Magnetic moments of SmMn9Sn4 (I4/mcm)

The starting structure is that of TbCo9Si4 (I4/mcm), with Tb replaced by Sm, Co replaced by Mn, and Si replaced by Sn.

Method
VASP relaxed the atoms and the lattice in PBE, with PBE PAW potentials (Mn_pv, Sn_d, Sm_3), a 520 eV cutoff, Gaussian smearing of 0.1 eV and 4×4×4 k-points along the computed cell's own vectors. The spins are collinear and spin–orbit coupling is left out, so no moment has an orbital part. An atom's moment is the part within a sphere round it, so the atoms' moments needn't add up to the cell's. In a test, such moments on V to Ni lay typically 0.2 to 0.4 μB from measured ordered moments.

Computing times, on virtual CPUs of a shared Intel Xeon server
Method | k-points | Work | Runs | Total CPU time
PBE (VASP) | 4×4×4 | 1 cell of 28 atoms, relaxed | 3 | 6.6 h
A total includes any relaxation, mostly from another method's geometry, and further runs for band edges, spin states, other properties or references, whose cells and meshes can differ.

The 4f electrons of Sm are frozen in the core, as in Sm³⁺, so no computed moment includes theirs. By Hund's rules the free ion has 0.71 μB, from spin and orbit together, and a crystal's field can lower that. The PBE formation energy is against the pure elements, each relaxed by the same method, and has no fitted corrections. In a test on known compounds, such values lay typically 0.05 eV per atom from measured enthalpies, and over 0.18 in one case of ten.

Structure
The crystal is tetragonal (I4/mcm). Its 28-atom cell in fractional coordinates:
a, b, c = 8.724, 8.724, 8.724 Å; α, β, γ = 120.77°, 120.77°, 88.67°
Mn 0.785 0.9425 0.7276
Mn 0.4425 0.2851 0.7276
Mn 0.2742 0.7742 0.7009
Mn 0.7742 0.0733 0.5
Mn 0.5733 0.2742 0.5
Mn 0.2258 0.9267 0.5
Mn 0.4267 0.7258 0.5
Mn 0.9267 0.4267 0.7009
Mn 0.7258 0.2258 0.2991
Mn 0.0733 0.5733 0.2991
Mn 0.0575 0.785 0.8425
Mn 0.9425 0.215 0.1575
Mn 0.2851 0.5575 0.8425
Mn 0.715 0.4425 0.1575
Mn 0.5575 0.715 0.2724
Mn 0.5 0 0.5
Mn 0 0.5 0.5
Mn 0.215 0.0575 0.2724
Sn 0.5588 0.0588 0.8781
Sn 0.1807 0.6807 0.1219
Sn 0.6807 0.5588 0.5
Sn 0.0588 0.1807 0.5
Sn 0.3193 0.4412 0.5
Sn 0.9412 0.8193 0.5
Sn 0.4412 0.9412 0.1219
Sn 0.8193 0.3193 0.8781
Sm 0.75 0.75 0
Sm 0.25 0.25 0

Spin moments in μB, without the 4f electrons of Sm, in the same order of atoms:
PBE: 2.64 2.64 1.74 1.74 1.74 1.74 1.74 1.74 1.74 1.74 2.64 2.64 2.64 2.64 2.64 0.83 0.83 2.64 −0.11 −0.11 −0.11 −0.11 −0.11 −0.11 −0.11 −0.11 −0.18 −0.18

Results
Property | Method and value
Net spin moment of the 28-atom cell, without the 4f electrons of Sm | PBE gives 36.09 μB
Formation energy | PBE gives 0.077 eV/atom
Volume | PBE gives 16.57 Å³ per atom

In PBE the state given has parallel spins, and no gap or one of under 0.1 eV. Its spins started with sizes of 4 μB on Mn. The crystal was relaxed from a start with parallel spins. No other order was tried, so the true one is left open. The relaxation kept the symmetry of the atoms and their starting spins. Any distortions of under 0.02 Å were then averaged out.

As the formation energy is positive, the crystal is unstable against its elements in this method.